Orthorhombic Ti3Ir2NiIn2Si from first principles

Ti3Ir2NiIn2Si was built from Ti3Ir2NiGa3 (P-62m) by replacing 33.3% of the Ga by Si in an ordered pattern, then replacing Ga by In, then rearranging the Si and In atoms into a pattern of space group Ama2.

We optimised the atoms and lattice with plane-wave r2SCAN in our DFT code, keeping the symmetry. We then ran the hybrid HSE06 (our DFT code) on the result. For comparison we relaxed it with PBEsol (our DFT code).

Computing times, on virtual CPUs of a shared AMD EPYC server
Method | k-points | One run
r2SCAN (our DFT code) | 5×5×5 | 2.9 min on 1 CPU
r2SCAN (VASP) | 5×5×5 | not given
PBEsol (our DFT code) | 5×5×5 | 2.1 min on 1 CPU
r2SCAN (our DFT code, second run) | 5×5×5 | 2.1 min on 1 CPU
HSE06 (our DFT code) | 5×5×5 | 3.2 min on 8 CPUs
One run is the wall time to compute the 18-atom cell from scratch, at fixed geometry with those k-points, plus any analysis of its bands, orbitals and charges, which differs between methods.

The properties listed below are for a state with no moment on Ni. HSE06 tends to make a metal's bands too wide and its moments too large, so a GGA is often nearer to measurement. The density of states is a broadened average over interpolated bands, and can be 20% or more from the value at the Fermi level itself.

The crystal is orthorhombic (Ama2). Its primitive cell in POSCAR format:
Ti3Ir2NiIn2Si
1.0
0 0 -6.1115
3.6301 -6.3243 0
-3.6301 -6.3243 0
Ti Ni In Si Ir
6 2 4 2 4
Direct
0 0.3784 0.6216
0.5 0.3784 0.6216
0.9979 0.0025 0.3883
0.5021 0.0025 0.3883
0.0021 0.6117 0.9975
0.4979 0.6117 0.9975
0 0.0179 0.9821
0.5 0.0179 0.9821
0.75 0.7305 0.2701
0.25 0.7299 0.2695
0.25 0.9974 0.7219
0.75 0.2781 0.0026
0.75 0.0017 0.7362
0.25 0.2638 0.9983
0.75 0.6875 0.6706
0.25 0.6436 0.6829
0.75 0.3171 0.3564
0.25 0.3294 0.3125

Property | r2SCAN | HSE06 | PBEsol
Formation energy (eV/atom) | −0.641 | n/a | −0.609
Volume per atom (Å³) | 15.59 | n/a | 15.30
Density of states within 0.4 eV of E_F (states/eV per atom) | 0.41 | 0.24 | 0.47

It has no band gap in r2SCAN, and the states at the Fermi level are mainly Ti d. It has none in HSE06 either.

At 0 K, the machine-learned potential SevenNet-0 finds a vibration that is very soft or unstable. In r2SCAN another ordering, of space group Amm2, lies 32 meV/atom lower.